Relaxed structures from a DFT study of Zr on Mg's site in MgO (Fm-3m)

They can include metastable forms and reference structures, such as a clean host or a free molecule. Learned potentials proposed many of the starting structures, and made any amorphous part.

A periodic cell (Mg38O39Zr, charge +2), relaxed in r2SCAN:
78
Lattice="-6.306 4.204 6.306 -6.306 -6.306 4.204 6.306 4.204 6.306" pbc="T T T"
O -2.091 -2.093 2.086
O 0.001 -0.003 2.082
Mg -2.163 -0.002 2.159
Mg -4.139 -4.144 4.199
O -4.206 -2.1 4.198
Mg -2.097 -2.099 4.202
Mg -4.206 -0.005 4.204
O -2.098 -0.001 4.204
Mg 0.001 0.001 4.233
O -4.213 2.112 4.211
Mg -2.097 2.1 4.205
O 0.001 2.091 4.205
Mg 2.098 2.099 4.204
O -4.212 -4.217 6.29
O -6.305 -2.107 6.295
Mg -4.206 -2.101 6.297
O -2.097 -2.105 6.298
Mg -6.305 -0.035 6.304
O -4.206 -0.006 6.303
Mg -2.098 -0.006 6.299
O 0.001 -0.007 6.306
Mg -4.141 2.039 6.303
O -6.305 2.115 6.299
O -2.098 2.103 6.306
Mg 0.001 2.108 6.298
O 2.098 2.103 6.305
O 0.001 4.202 6.301
Mg 2.067 4.202 6.301
Mg -6.305 -4.147 6.367
Mg -2.164 -2.104 8.343
Mg 0.001 0.063 8.346
O -8.403 -2.109 8.405
Mg -6.305 -2.101 8.411
O -4.207 -2.109 8.406
Mg -8.402 -0.007 8.403
O -6.305 -0.007 8.395
Mg -4.207 -0.008 8.404
O -2.091 -0.013 8.416
O -4.213 2.11 8.393
Mg -2.096 2.105 8.404
O 0.001 2.106 8.412
Mg 2.099 2.106 8.403
O -2.097 4.207 8.4
Mg 0.001 4.199 8.395
O 2.099 4.207 8.4
Mg -6.305 2.037 8.461
Mg -4.14 4.202 8.465
Mg 0.001 6.246 10.441
O -10.526 -2.103 10.505
Mg -8.372 -2.104 10.505
O -2.085 -2.104 10.505
O -8.403 -0.004 10.501
Mg -6.305 -0.011 10.509
O -4.207 -0.005 10.502
O 0.002 -0.017 10.509
Mg -2.163 0.06 10.505
O -6.304 2.105 10.502
Mg -4.206 2.105 10.509
O -2.098 2.103 10.505
Mg 0.001 2.134 10.503
O -4.206 4.203 10.509
Mg -2.098 4.199 10.509
O 0.001 4.207 10.511
O -2.092 6.315 10.516
Mg -8.402 -0.002 12.602
O -6.304 0.007 12.602
Mg -4.207 -0.001 12.603
O -2.091 -0.013 12.596
Mg -6.305 2.098 12.575
O -4.206 2.099 12.604
Mg -2.097 2.104 12.603
Mg -4.206 4.198 12.604
O -2.098 4.199 12.608
Mg -2.164 6.244 12.609
Zr 0.001 8.405 12.609
Mg -4.14 2.1 14.649
O -6.305 2.102 14.726
O -4.213 4.192 14.721

A periodic cell (Mg38O39Zr, atomic moments summing to 1.5 μB), relaxed in r2SCAN:
78
Lattice="-6.306 4.204 6.306 -6.306 -6.306 4.204 6.306 4.204 6.306" pbc="T T T"
O -2.104 -2.101 2.096
Mg -2.138 0 2.134
O 0 -0.03 2.227
Mg -4.195 -4.179 4.199
O -4.189 -2.086 4.196
Mg -2.099 -2.102 4.199
Mg -4.205 0 4.209
O -2.106 0.003 4.209
Mg 0.002 0 4.236
O -4.204 2.103 4.2
Mg -2.095 2.101 4.205
O 0.001 2.107 4.204
Mg 2.096 2.1 4.204
Mg -6.304 -4.193 6.3
O -4.203 -4.208 6.3
O -6.306 -2.102 6.308
Mg -4.206 -2.106 6.293
O -2.108 -2.108 6.292
Mg -6.305 -0.051 6.313
O -4.189 -0.02 6.305
Mg -2.1 -0.005 6.302
O 0.001 0.008 6.297
O -6.305 1.918 6.331
Mg -4.193 2.074 6.302
O -2.092 2.091 6.303
Mg 0.002 2.103 6.3
O 2.096 2.092 6.302
Mg -2.064 4.202 6.301
O 0.001 4.202 6.302
O 4.079 4.202 6.301
O -8.398 -2.108 8.395
Mg -6.304 -2.108 8.405
O -4.211 -2.109 8.395
Mg -2.136 -2.105 8.367
Mg -8.404 -0.005 8.406
O -6.306 -0.025 8.424
Mg -4.207 -0.006 8.405
O -2.105 -0.004 8.405
Mg 0 0.032 8.388
Mg -6.304 2.066 8.419
O -4.199 2.102 8.402
Mg -2.097 2.104 8.402
O 0.002 2.123 8.384
Mg 2.1 2.103 8.402
Mg -4.168 4.204 8.44
O -2.093 4.207 8.412
Mg 0 4.207 8.403
O 2.094 4.206 8.412
O -10.383 -2.104 10.505
Mg -4.24 -2.104 10.505
O -8.4 0.006 10.505
Mg -6.306 -0.004 10.508
O -4.211 0.007 10.504
Mg -2.111 0.024 10.505
O 0.001 0.18 10.476
O -6.304 2.091 10.509
Mg -4.204 2.103 10.504
O -2.115 2.118 10.502
Mg 0.001 2.149 10.495
O -4.196 4.207 10.515
Mg -2.097 4.204 10.514
O 0.002 4.2 10.5
O -2.101 6.307 10.507
Mg 0 6.291 10.508
Mg -8.4 -0.002 12.604
O -6.304 -0.008 12.604
Mg -4.209 -0.002 12.602
O -2.099 -0.005 12.607
Mg -6.306 2.098 12.57
O -4.197 2.095 12.598
Mg -2.099 2.098 12.598
Mg -4.204 4.2 12.608
O -2.115 4.184 12.612
Mg -2.109 6.278 12.608
O -6.305 2.127 14.58
Mg -4.167 2.098 14.672
O -4.2 4.199 14.711
Zr -6.305 2.1 16.811

A periodic cell (Mg38O39Zr, charge -2), relaxed in r2SCAN:
78
Lattice="-6.306 4.204 6.306 -6.306 -6.306 4.204 6.306 4.204 6.306" pbc="T T T"
O -2.12 -2.112 2.101
Mg -2.109 0.011 2.095
O 0.025 -0.187 2.251
Mg -4.232 -4.228 4.208
O -4.184 -2.081 4.196
Mg -2.103 -2.109 4.197
Mg -4.193 0.001 4.205
O -2.096 -0.008 4.198
Mg 0.01 -0.024 4.219
O -4.172 2.07 4.175
Mg -2.087 2.092 4.197
O 0.006 2.088 4.174
Mg 2.1 2.093 4.196
Mg -6.298 -4.267 6.207
O -4.175 -4.183 6.317
O -6.3 -2.117 6.286
Mg -4.193 -2.115 6.291
O -2.102 -2.107 6.291
Mg -6.297 -0.069 6.328
O -4.181 -0.036 6.297
Mg -2.105 -0.004 6.297
O 0.007 0.031 6.26
Mg -4.232 2.115 6.295
O -2.072 2.08 6.293
Mg 0.006 2.101 6.281
O 2.086 2.083 6.296
O -3.993 4.193 6.315
Mg -2.043 4.197 6.301
O 0.004 4.198 6.3
Mg 2.052 4.199 6.298
O -6.291 1.857 6.486
Mg -0.001 0.074 8.341
O -8.385 -2.11 8.392
Mg -6.301 -2.134 8.382
O -4.222 -2.11 8.386
Mg -2.111 -2.118 8.399
Mg -8.404 -0.009 8.404
Mg -4.196 -0.009 8.403
O -2.125 0.007 8.39
O -4.171 2.085 8.412
Mg -2.1 2.1 8.4
Mg 2.109 2.1 8.399
O 0.006 2.162 8.35
Mg -4.184 4.21 8.405
O -2.074 4.201 8.417
Mg 0.006 4.224 8.423
O 2.09 4.2 8.412
O -6.301 -0.072 8.455
Mg -6.294 2.016 8.465
O -0.004 0.237 10.322
O -2.305 -2.101 10.488
Zr 0 -2.098 10.501
O -8.381 0.008 10.508
Mg -6.301 -0.011 10.524
O -4.223 0.011 10.51
Mg -2.063 -0.025 10.506
O -6.301 2.059 10.545
Mg -4.189 2.094 10.506
O -2.112 2.126 10.506
Mg 0.004 2.162 10.477
O -4.191 4.198 10.513
Mg -2.099 4.206 10.512
O 0.007 4.209 10.519
O -2.119 6.274 10.486
Mg 0.006 6.358 10.599
Mg -8.394 -0.002 12.608
O -6.299 0.002 12.63
Mg -4.206 -0.002 12.606
O -2.12 0.019 12.625
Mg -6.303 2.114 12.586
O -4.197 2.099 12.605
Mg -2.1 2.089 12.599
Mg -4.19 4.2 12.607
O -2.109 4.171 12.608
Mg -2.063 6.319 12.595
O -6.32 2.278 14.552
Mg -4.186 2.078 14.708
O -4.175 4.202 14.703

A periodic cell (Mg38O39Zr, charge -2, atomic moments summing to 1.5 μB), relaxed in r2SCAN:
78
Lattice="-6.306 4.204 6.306 -6.306 -6.306 4.204 6.306 4.204 6.306" pbc="T T T"
O -2.108 -2.106 2.1
Mg -2.091 0 2.086
O 0.04 -0.034 2.296
Mg -4.213 -4.218 4.197
O -4.198 -2.091 4.192
Mg -2.109 -2.1 4.192
Mg -4.199 0.004 4.203
O -2.11 0.002 4.21
Mg 0.005 0.005 4.241
O -4.199 2.098 4.194
Mg -2.098 2.1 4.2
O 0.001 2.116 4.21
Mg 2.1 2.101 4.203
Mg -6.305 -4.217 6.287
O -4.199 -4.202 6.303
O -6.307 -2.097 6.303
Mg -4.204 -2.111 6.289
O -2.12 -2.109 6.276
Mg -6.3 -0.043 6.315
O -4.185 -0.024 6.302
Mg -2.102 -0.01 6.304
O 0.004 0.013 6.285
O -6.27 1.904 6.343
Mg -4.191 2.09 6.308
O -2.077 2.079 6.3
Mg 0.002 2.096 6.302
O 2.09 2.091 6.303
O -4.002 4.167 6.339
Mg -2.054 4.197 6.305
O -8.393 -2.106 8.392
Mg -6.306 -2.11 8.393
O -4.228 -2.106 8.38
Mg -2.114 -2.1 8.392
Mg -8.405 -0.006 8.405
O -6.306 -0.025 8.428
Mg -4.205 -0.005 8.403
O -2.113 0.009 8.393
Mg -0.004 0.005 8.392
Mg -6.299 2.093 8.415
O -4.19 2.09 8.414
Mg -2.099 2.103 8.403
O 0.002 2.124 8.379
Mg 2.101 2.104 8.402
Mg -4.189 4.199 8.415
O -2.076 4.204 8.427
Mg 0.002 4.208 8.414
O 2.089 4.204 8.415
O -6.305 -2.104 10.506
Mg -4.25 -2.099 10.502
O -2.303 -2.069 10.468
O -8.393 0.007 10.504
Mg -6.306 0.003 10.506
O -4.226 0.019 10.507
Mg -2.113 0.009 10.499
O -0.034 0.194 10.463
O -6.308 2.086 10.522
Mg -4.202 2.108 10.504
O -2.119 2.123 10.506
Mg -0.004 2.141 10.493
O -4.184 4.208 10.531
Mg -2.1 4.21 10.518
O 0.003 4.195 10.504
O -2.105 6.301 10.504
Mg 0.001 6.315 10.52
Mg -8.405 -0.003 12.604
O -6.305 -0.018 12.598
Mg -4.206 -0.002 12.607
O -2.106 0 12.613
Mg -6.309 2.093 12.566
O -4.193 2.097 12.597
Mg -2.104 2.094 12.604
Mg -4.195 4.198 12.614
O -2.106 4.189 12.615
Mg -2.091 6.316 12.61
O -6.343 2.132 14.511
Mg -4.213 2.098 14.721
O -4.196 4.204 14.707
Zr -6.305 2.1 16.811

A periodic cell (Mg38O39Zr, charge -1, atomic moments summing to 2 μB), relaxed in r2SCAN:
78
Lattice="-6.306 4.204 6.306 -6.306 -6.306 4.204 6.306 4.204 6.306" pbc="T T T"
O -2.107 -2.105 2.099
Mg -2.093 0 2.088
O 0.04 -0.026 2.291
Mg -4.211 -4.216 4.198
O -4.196 -2.09 4.192
Mg -2.108 -2.099 4.193
Mg -4.199 0.004 4.204
O -2.11 0.003 4.209
Mg 0.005 0.006 4.24
O -4.199 2.099 4.195
Mg -2.098 2.101 4.201
O 0.001 2.118 4.211
Mg 2.1 2.101 4.203
Mg -6.304 -4.215 6.288
O -4.199 -4.202 6.303
O -6.307 -2.095 6.304
Mg -4.204 -2.111 6.289
O -2.121 -2.11 6.277
Mg -6.3 -0.042 6.315
O -4.185 -0.023 6.302
Mg -2.102 -0.01 6.304
O 0.004 0.011 6.285
O -6.276 1.908 6.336
Mg -4.192 2.091 6.307
O -2.079 2.08 6.3
Mg 0.002 2.095 6.302
O 2.089 2.089 6.304
O -4.006 4.173 6.339
Mg -2.056 4.198 6.305
O -8.394 -2.106 8.392
Mg -6.305 -2.109 8.394
O -4.226 -2.106 8.38
Mg -2.114 -2.101 8.391
Mg -8.405 -0.006 8.405
O -6.306 -0.024 8.428
Mg -4.205 -0.004 8.404
O -2.111 0.008 8.395
Mg -0.004 0.004 8.393
Mg -6.3 2.095 8.414
O -4.193 2.091 8.412
Mg -2.099 2.103 8.403
O 0.002 2.122 8.379
Mg 2.101 2.104 8.402
Mg -4.189 4.2 8.416
O -2.077 4.204 8.427
Mg 0.001 4.207 8.414
O 2.09 4.204 8.415
O -6.305 -2.104 10.506
Mg -4.248 -2.1 10.502
O -2.298 -2.075 10.468
O -8.393 0.009 10.504
Mg -6.306 0.003 10.505
O -4.225 0.019 10.507
Mg -2.112 0.007 10.5
O -0.028 0.19 10.471
O -6.308 2.088 10.522
Mg -4.202 2.108 10.503
O -2.119 2.121 10.505
Mg -0.004 2.14 10.493
O -4.184 4.208 10.53
Mg -2.099 4.209 10.518
O 0.004 4.193 10.503
O -2.105 6.3 10.504
Mg 0 6.313 10.519
Mg -8.404 -0.003 12.604
O -6.305 -0.019 12.597
Mg -4.206 -0.002 12.607
O -2.105 -0.001 12.612
Mg -6.309 2.092 12.567
O -4.194 2.095 12.598
Mg -2.104 2.094 12.603
Mg -4.196 4.197 12.614
O -2.107 4.188 12.615
Mg -2.093 6.315 12.609
Zr 0.001 8.406 12.608
O -6.343 2.124 14.516
Mg -4.211 2.098 14.719
O -4.196 4.203 14.708

A periodic cell (Mg38O39Zr, charge +1, atomic moments summing to 0.8 μB), relaxed in r2SCAN:
78
Lattice="-6.306 4.204 6.306 -6.306 -6.306 4.204 6.306 4.204 6.306" pbc="T T T"
O -2.094 -2.097 2.09
Mg -2.167 -0.001 2.136
O 0.001 -0.001 2.121
Mg -4.167 -4.173 4.2
O -4.194 -2.094 4.198
Mg -2.098 -2.102 4.2
Mg -4.204 -0.004 4.206
O -2.096 -0.001 4.199
Mg 0.001 0.001 4.234
O -4.209 2.107 4.203
Mg -2.097 2.099 4.205
O 0.001 2.095 4.2
Mg 2.099 2.099 4.205
O -4.208 -4.214 6.298
Mg -6.305 -4.145 6.341
O -6.305 -2.099 6.302
Mg -4.204 -2.102 6.294
O -2.097 -2.105 6.301
Mg -6.305 -0.038 6.307
O -4.194 -0.012 6.303
Mg -2.099 -0.004 6.301
O 0.001 -0.009 6.31
O -6.305 2 6.3
Mg -4.167 2.067 6.301
O -2.088 2.092 6.303
Mg 0.001 2.103 6.298
O 2.09 2.092 6.303
O -4.102 4.202 6.301
O -8.392 -2.107 8.397
Mg -6.305 -2.1 8.407
O -4.218 -2.107 8.397
Mg -2.167 -2.105 8.364
Mg -8.404 -0.005 8.404
O -6.305 -0.014 8.408
Mg -4.205 -0.005 8.404
O -2.094 -0.01 8.41
Mg 0.001 0.062 8.368
Mg -6.305 2.036 8.439
O -4.21 2.108 8.396
Mg -2.098 2.103 8.403
O 0.001 2.113 8.399
Mg 2.101 2.103 8.403
Mg -4.136 4.203 8.443
O -2.086 4.206 8.41
Mg 0.001 4.199 8.4
O 2.088 4.206 8.409
Mg -8.368 -2.104 10.505
O -6.305 -2.104 10.506
Mg -4.242 -2.104 10.505
O -2.202 -2.104 10.506
O -8.394 0.006 10.504
Mg -6.305 -0.004 10.509
O -4.216 0.006 10.504
Mg -2.137 0.031 10.506
O 0 0.098 10.507
O -6.305 2.107 10.497
Mg -4.205 2.102 10.506
O -2.11 2.111 10.504
Mg 0.001 2.136 10.5
O -4.207 4.204 10.506
Mg -2.099 4.2 10.513
O 0.001 4.197 10.506
Mg 0.001 6.244 10.466
O -2.095 6.312 10.51
Mg -8.402 -0.001 12.603
O -6.304 0.003 12.608
Mg -4.206 -0.001 12.603
O -2.095 -0.009 12.604
Mg -6.305 2.098 12.574
O -4.207 2.099 12.608
Mg -2.1 2.102 12.601
Mg -4.205 4.2 12.607
O -2.11 4.192 12.609
Mg -2.138 6.271 12.607
O -6.305 2.1 14.686
Mg -4.137 2.099 14.671
O -4.21 4.195 14.717
Zr -6.305 2.1 16.811

A periodic cell (Mg79O80Zr, charge +2), relaxed in r2SCAN:
160
Lattice="-4.204 8.408 8.408 -8.408 8.408 -4.204 -4.204 -8.408 8.408" pbc="T T T"
O -4.204 4.204 -2.102
O -6.319 6.319 -2.115
O -8.408 8.409 -2.114
Mg -8.408 6.238 -2.033
Zr 0 -0.001 0.001
O -4.207 2.098 0
Mg -2.171 2.172 0
Mg -8.408 4.192 0.014
O -6.311 4.207 -0.002
Mg -4.218 4.217 0
Mg -10.516 6.302 0.015
O -8.409 6.311 0.004
Mg -6.302 6.301 0.015
O -10.505 8.409 0.003
Mg -8.41 8.408 0.047
Mg -10.516 10.515 0.015
Mg -6.306 0.001 2.103
O -4.205 0 2.096
O -10.524 2.09 2.116
Mg -8.394 2.108 2.098
O -6.306 2.102 2.102
Mg -4.218 2.108 2.107
O -2.089 2.09 2.089
Mg -10.504 4.219 2.099
O -8.411 4.202 2.107
Mg -6.306 4.205 2.102
O -4.202 4.202 2.098
O -10.509 6.308 2.105
Mg -8.409 6.305 2.11
O -6.306 6.307 2.103
Mg -10.514 8.408 2.111
O -8.407 8.409 2.109
Mg -6.306 8.409 2.102
O -10.509 10.509 2.105
Mg -8.408 10.512 2.109
Mg -10.504 12.598 2.099
Mg -2.17 0.001 2.171
O -2.102 -4.204 4.204
Mg -6.299 -2.103 4.205
O -4.199 -2.099 4.201
O -10.523 0.001 4.204
Mg -8.361 0 4.206
O -6.3 0 4.203
Mg -4.216 0 4.218
O -8.405 2.098 4.205
Mg -6.299 2.104 4.205
O -4.199 2.1 4.201
Mg -10.442 2.172 4.205
O -10.514 4.207 4.206
Mg -8.395 4.217 4.205
O -6.301 4.207 4.207
Mg -4.204 4.192 4.191
O -2.102 4.204 4.204
Mg -10.51 6.315 4.206
O -8.404 6.309 4.21
Mg -6.311 6.301 4.191
O -4.203 6.311 4.201
O -10.51 8.409 4.207
Mg -8.422 8.409 4.193
O -6.299 8.409 4.203
Mg -10.51 10.502 4.206
O -8.404 10.508 4.21
O -10.514 12.609 4.206
Mg -4.204 6.237 6.238
Mg -6.375 8.409 6.239
Mg -6.31 -4.189 6.3
O -4.202 -4.2 6.31
Mg -8.393 -2.106 6.312
O -6.303 -2.1 6.305
Mg -4.203 -2.093 6.306
O -8.405 0 6.301
Mg -6.297 0 6.31
O -4.202 0.001 6.306
O -10.524 2.09 6.293
Mg -8.393 2.107 6.312
O -6.303 2.101 6.305
Mg -4.203 2.094 6.307
O -12.614 4.207 6.302
Mg -10.506 4.219 6.313
O -8.408 4.205 6.306
Mg -6.31 4.19 6.3
O -4.202 4.201 6.311
Mg -12.613 6.315 6.306
O -10.513 6.308 6.308
Mg -8.423 6.302 6.301
O -6.293 6.319 6.32
O -12.615 8.409 6.307
Mg -10.519 8.409 6.303
O -8.411 8.409 6.312
Mg -12.613 10.502 6.306
O -10.513 10.509 6.308
Mg -8.423 10.515 6.301
O -12.614 12.61 6.302
Mg -10.506 12.598 6.313
Mg -10.441 0 6.374
Mg -12.613 2.172 6.375
O -4.204 -6.318 8.408
O -6.302 -4.2 8.407
Mg -4.204 -4.154 8.408
O -8.412 -2.099 8.403
Mg -6.306 -2.093 8.407
O -4.204 -2.095 8.408
O -10.517 0 8.41
Mg -8.395 0 8.42
O -6.307 0 8.406
Mg -4.204 0.001 8.408
O -12.613 2.098 8.412
Mg -10.505 2.108 8.422
O -8.412 2.1 8.403
Mg -6.306 2.094 8.407
O -4.204 2.096 8.409
Mg -12.612 4.217 8.422
O -10.515 4.202 8.406
Mg -8.421 4.192 8.408
O -6.302 4.202 8.407
Mg -4.204 4.155 8.408
Mg -6.374 6.238 8.408
O -12.617 6.309 8.412
Mg -10.517 6.305 8.408
O -8.411 6.311 8.408
O -4.204 6.318 8.409
Mg -12.601 8.409 8.395
O -10.516 8.409 8.409
Mg -8.455 8.409 8.407
O -6.293 8.409 8.409
O -12.617 10.508 8.412
Mg -10.517 10.512 8.408
Mg -14.646 8.408 10.442
Mg -6.312 -4.189 10.514
Mg -8.408 -2.103 10.504
O -6.308 -2.1 10.508
O -8.409 0 10.504
Mg -6.302 0.001 10.502
O -10.51 2.102 10.51
Mg -8.408 2.104 10.503
O -6.308 2.101 10.508
O -12.615 4.207 10.515
Mg -10.51 4.204 10.51
O -8.406 4.207 10.506
Mg -6.312 4.19 10.514
O -14.727 6.319 10.524
Mg -12.598 6.301 10.506
O -10.51 6.307 10.51
Mg -8.422 6.301 10.515
O -6.293 6.319 10.497
O -12.611 8.408 10.517
Mg -6.3 -2.106 12.598
Mg -8.406 0.001 12.566
O -6.311 0 12.61
Mg -10.515 2.108 12.598
O -8.408 2.098 12.609
Mg -6.301 2.107 12.598
Mg -12.599 4.192 12.613
O -10.506 4.202 12.615
Mg -8.408 4.217 12.599
Mg -14.646 6.237 12.613
O -12.609 6.31 12.613
Mg -8.408 2.172 14.646
O -8.408 0.001 14.728
O -10.497 2.09 14.728

A periodic cell (Mg79O80Zr, atomic moments summing to 1.5 μB), relaxed in r2SCAN:
160
Lattice="-4.204 8.408 8.408 -8.408 8.408 -4.204 -4.204 -8.408 8.408" pbc="T T T"
O -4.204 4.204 -2.102
Mg -8.409 6.266 -2.083
O -6.304 6.305 -2.1
O -8.409 8.38 -1.98
Zr 0 0 0
O -4.214 2.113 -0.001
Mg -2.111 2.133 -0.001
Mg -8.409 4.195 0.009
O -6.307 4.204 0.002
Mg -4.21 4.211 -0.001
Mg -10.51 6.304 0.004
O -8.409 6.291 0.016
Mg -6.309 6.303 0.006
Mg -8.41 8.404 0.035
Mg -10.509 10.512 0.003
Mg -6.306 0 2.102
O -4.217 0.001 2.109
Mg -2.139 0.001 2.137
O -10.506 2.103 2.102
Mg -8.403 2.104 2.106
O -6.306 2.103 2.103
Mg -4.208 2.105 2.099
O -2.102 2.102 2.101
Mg -10.51 4.213 2.104
O -8.407 4.202 2.106
Mg -6.305 4.204 2.103
O -4.204 4.204 2.101
O -10.51 6.312 2.103
Mg -8.408 6.301 2.107
O -6.305 6.305 2.103
Mg -10.515 8.408 2.103
O -8.411 8.408 2.107
Mg -6.306 8.408 2.102
O -10.51 10.505 2.102
Mg -8.409 10.513 2.104
Mg -10.511 12.604 2.104
O -2.102 -4.204 4.204
Mg -6.303 -2.106 4.204
O -4.205 -2.097 4.198
O -10.391 -0.001 4.205
Mg -8.373 0 4.206
O -6.301 0 4.207
Mg -4.21 0.001 4.208
O -2.112 0 4.215
Mg -10.501 2.132 4.206
O -8.397 2.112 4.206
Mg -6.303 2.107 4.205
O -4.204 2.099 4.2
O -10.494 4.227 4.205
Mg -8.401 4.21 4.206
O -6.303 4.206 4.205
Mg -4.202 4.2 4.201
O -2.102 4.204 4.204
Mg -10.504 6.313 4.204
O -8.402 6.31 4.205
Mg -6.301 6.304 4.2
O -4.202 6.299 4.198
O -10.51 8.408 4.201
Mg -8.412 8.408 4.198
O -6.313 8.409 4.191
Mg -10.504 10.504 4.204
O -8.403 10.506 4.203
Mg -12.612 12.559 4.208
O -10.494 12.589 4.205
O -12.612 14.535 4.232
Mg -6.305 -4.195 6.305
O -4.203 -4.175 6.285
Mg -8.405 -2.104 6.306
O -6.306 -2.096 6.305
Mg -4.204 -2.094 6.299
Mg -10.476 0.001 6.343
O -8.397 0 6.316
Mg -6.305 0 6.311
O -4.208 0.001 6.306
Mg -12.614 2.12 6.303
O -10.512 2.102 6.307
Mg -8.405 2.104 6.305
O -6.305 2.097 6.306
Mg -4.204 2.097 6.301
O -12.613 4.222 6.318
Mg -10.513 4.212 6.305
O -8.408 4.204 6.306
Mg -6.303 4.197 6.307
O -4.202 4.186 6.295
Mg -12.612 6.311 6.311
O -10.511 6.311 6.306
Mg -8.411 6.304 6.307
O -6.304 6.306 6.305
Mg -4.202 6.288 6.309
O -12.608 8.407 6.306
Mg -10.511 8.408 6.301
O -8.418 8.408 6.296
Mg -6.34 8.407 6.269
Mg -12.612 10.502 6.313
O -10.51 10.504 6.307
Mg -8.411 10.512 6.306
O -12.613 12.583 6.327
Mg -10.511 12.603 6.307
O -4.205 -6.127 8.38
O -6.322 -4.181 8.407
Mg -4.204 -4.151 8.404
O -8.412 -2.098 8.409
Mg -6.312 -2.095 8.408
O -4.204 -2.089 8.408
O -10.503 -0.001 8.421
Mg -8.404 0 8.414
O -6.306 0 8.411
Mg -4.204 0 8.408
O -12.614 2.109 8.414
Mg -10.515 2.104 8.412
O -8.414 2.098 8.407
Mg -6.312 2.095 8.408
O -4.204 2.089 8.409
Mg -12.614 4.208 8.412
O -10.513 4.202 8.408
Mg -8.415 4.198 8.406
O -6.322 4.181 8.407
O -12.612 6.309 8.412
Mg -10.513 6.302 8.408
O -8.419 6.296 8.406
Mg -6.315 6.276 8.406
O -14.704 8.408 8.397
Mg -12.606 8.408 8.404
O -10.514 8.408 8.405
Mg -8.443 8.408 8.406
O -6.425 8.409 8.407
O -12.611 10.505 8.414
Mg -10.512 10.514 8.408
Mg -6.305 -4.196 10.508
Mg -8.407 -2.105 10.509
O -6.306 -2.097 10.51
O -8.405 0 10.506
Mg -6.301 0 10.509
O -10.511 2.103 10.509
Mg -8.408 2.107 10.505
O -6.307 2.096 10.509
O -12.612 4.204 10.511
Mg -10.511 4.204 10.509
O -8.409 4.206 10.506
Mg -6.306 4.195 10.509
O -14.714 6.306 10.511
Mg -12.607 6.303 10.513
O -10.51 6.305 10.509
Mg -8.413 6.304 10.506
O -6.31 6.305 10.51
Mg -14.678 8.407 10.475
O -12.6 8.407 10.503
Mg -6.307 -2.104 12.609
Mg -8.406 0.004 12.577
Mg -10.507 2.105 12.606
O -8.407 2.117 12.596
Mg -6.306 2.104 12.608
Mg -12.606 4.197 12.613
O -10.509 4.204 12.61
Mg -8.407 4.213 12.603
Mg -14.704 6.275 12.613
O -12.602 6.295 12.613
O -8.407 0.027 14.592
O -10.512 2.103 14.712
Mg -8.406 2.142 14.695
